Relaxed structures: GeO2

Films of GeO2 with (100) faces were cut to different thicknesses. Each has the bulk's composition, and bare surfaces. The in-plane lattice was held at the bulk's, and all atoms relaxed.

The (100) surface of GeO2 (P42/mnm), 4.4 Å film, relaxed in LDA (GPAW):
6
Lattice="4.3901 0 0 0 2.8746 0 0 0 16.8958" pbc="T T F"
O 3.62 1.437 6.413
Ge 4.192 0 7.362
O 0.969 1.437 8.025
O 3.164 0 8.87
Ge 1.996 1.437 9.533
O 1.425 0 10.483

The (100) surface of GeO2 (P42/mnm), 4.4 Å film, relaxed in PBE+D3(BJ) (CP2K):
6
Lattice="4.4773 0 0 0 2.922 0 0 0 16.8958" pbc="T T F"
O 3.702 1.461 6.365
Ge 4.258 0 7.338
O 0.995 1.461 8.017
O 3.233 0 8.879
Ge 2.02 1.461 9.558
O 1.463 0 10.531

The (100) surface of GeO2 (P42/mnm), 6.6 Å film, relaxed in LDA (GPAW):
9
Lattice="4.3901 0 0 0 2.8746 0 0 0 19.0884" pbc="T T F"
O 3.758 1.437 6.39
Ge 4.316 0 7.351
O 1.023 1.437 8.087
O 3.136 0 8.765
Ge 2.195 1.437 9.544
O 1.254 0 10.323
O 3.368 1.437 11.001
Ge 0.074 0 11.737
O 0.633 1.437 12.698

The (100) surface of GeO2 (P42/mnm), 6.6 Å film, relaxed in PBE+D3(BJ) (CP2K):
9
Lattice="4.4773 0 0 0 2.922 0 0 0 19.0884" pbc="T T F"
O 3.832 1.461 6.329
Ge 4.397 0 7.305
O 1.052 1.461 8.049
O 3.204 0 8.757
Ge 2.239 1.461 9.544
O 1.273 0 10.331
O 3.425 1.461 11.039
Ge 0.08 0 11.783
O 0.645 1.461 12.76

The (100) surface of GeO2 (P42/mnm), 8.8 Å film, relaxed in LDA (GPAW):
12
Lattice="4.3901 0 0 0 2.8746 0 0 0 21.2809" pbc="T T F"
O 3.706 1.437 6.376
Ge 4.255 0 7.343
O 0.95 1.437 8.093
O 3.067 0 8.746
Ge 2.133 1.437 9.538
O 1.255 0 10.361
O 3.45 1.437 10.92
Ge 4.328 0 11.743
O 0.872 1.437 12.535
O 3.145 0 13.188
Ge 2.06 1.437 13.938
O 1.51 0 14.905

The (100) surface of GeO2 (P42/mnm), 8.8 Å film, relaxed in PBE+D3(BJ) (CP2K):
12
Lattice="4.4773 0 0 0 2.922 0 0 0 21.2809" pbc="T T F"
O 3.775 1.461 6.291
Ge 4.33 0 7.273
O 0.977 1.461 8.027
O 3.136 0 8.718
Ge 2.166 1.461 9.511
O 1.287 0 10.346
O 3.525 1.461 10.935
Ge 4.405 0 11.77
O 0.897 1.461 12.563
O 3.216 0 13.254
Ge 2.091 1.461 14.008
O 1.536 0 14.99

The (100) surface of GeO2 (P42/mnm), 11.0 Å film, relaxed in LDA (GPAW):
15
Lattice="4.3901 0 0 0 2.8746 0 0 0 23.4735" pbc="T T F"
O 3.769 1.437 6.369
Ge 4.314 0 7.338
O 1.004 1.437 8.095
O 3.12 0 8.736
Ge 2.193 1.437 9.534
O 1.323 0 10.366
O 3.516 1.437 10.905
Ge 0 0 11.737
O 0.874 1.437 12.568
O 3.067 0 13.107
Ge 2.197 1.437 13.939
O 1.27 0 14.737
O 3.386 1.437 15.378
Ge 0.076 0 16.135
O 0.621 1.437 17.105

The (100) surface of GeO2 (P42/mnm), 11.0 Å film, relaxed in PBE+D3(BJ) (CP2K):
15
Lattice="4.4773 0 0 0 2.922 0 0 0 23.4735" pbc="T T F"
O 3.852 1.461 6.259
Ge 4.401 0 7.244
O 1.046 1.461 8.001
O 3.203 0 8.686
Ge 2.236 1.461 9.483
O 1.359 0 10.324
O 3.59 1.461 10.899
Ge 0 0 11.737
O 0.887 1.461 12.574
O 3.118 0 13.15
Ge 2.242 1.461 13.99
O 1.274 0 14.787
O 3.431 1.461 15.473
Ge 0.077 0 16.229
O 0.626 1.461 17.215
